Relaxed structures: CsNaCd8Bi6

Biaxial strain was applied to CsNaCd8Bi6 in the (001) plane. Positive strain is tensile. Indices refer to the conventional cell of the ordered crystal (Pmmm). On the tetragonal axes of the simpler crystal in which Na and Cs aren't told apart, (001) is of the type {001}. The atoms and the rest of the lattice relaxed, so that the only stress is the imposed one.

CsNaCd8Bi6 (Pmmm), -0.75% biaxial strain in the (001) plane, relaxed in PBE (VASP):
{"group": "Pmmm", "cell": {"a": 4.872, "b": 9.708, "c": 11.313}, "sites": [["Bi", "1a", 0, 0, 0], ["Bi", "1e", 0, 0.5, 0], ["Bi", "4v", 0.5, 0.2594, 0.3311], ["Cd", "2s", 0.5, 0, 0.1782], ["Cd", "2t", 0.5, 0.5, 0.1669], ["Cd", "4u", 0, 0.2514, 0.1741], ["Cs", "1c", 0, 0, 0.5], ["Na", "1g", 0, 0.5, 0.5]]}

CsNaCd8Bi6 (Pmmm), +0.75% biaxial strain in the (001) plane, relaxed in PBE (VASP):
{"group": "Pmmm", "cell": {"a": 4.945, "b": 9.854, "c": 11.065}, "sites": [["Bi", "1a", 0, 0, 0], ["Bi", "1e", 0, 0.5, 0], ["Bi", "4v", 0.5, 0.2583, 0.3307], ["Cd", "2s", 0.5, 0, 0.1773], ["Cd", "2t", 0.5, 0.5, 0.1671], ["Cd", "4u", 0, 0.2519, 0.173], ["Cs", "1c", 0, 0, 0.5], ["Na", "1g", 0, 0.5, 0.5]]}

CsNaCd8Bi6 (Pmmm), +1.5% biaxial strain in the (001) plane, relaxed in PBE (VASP):
{"group": "Pmmm", "cell": {"a": 4.982, "b": 9.928, "c": 10.928}, "sites": [["Bi", "1a", 0, 0, 0], ["Bi", "1e", 0, 0.5, 0], ["Bi", "4v", 0.5, 0.2578, 0.3307], ["Cd", "2s", 0.5, 0, 0.1767], ["Cd", "2t", 0.5, 0.5, 0.1673], ["Cd", "4u", 0, 0.252, 0.1726], ["Cs", "1c", 0, 0, 0.5], ["Na", "1g", 0, 0.5, 0.5]]}

CsNaCd8Bi6 (Pmmm), +1.5% biaxial strain in the (001) plane, other dimensions held, relaxed in PBE (VASP):
{"group": "Pmmm", "cell": {"a": 4.982, "b": 9.928, "c": 11.194}, "sites": [["Bi", "1a", 0, 0, 0], ["Bi", "1e", 0, 0.5, 0], ["Bi", "4v", 0.5, 0.2577, 0.3267], ["Cd", "2s", 0.5, 0, 0.1755], ["Cd", "2t", 0.5, 0.5, 0.166], ["Cd", "4u", 0, 0.252, 0.1717], ["Cs", "1c", 0, 0, 0.5], ["Na", "1g", 0, 0.5, 0.5]]}
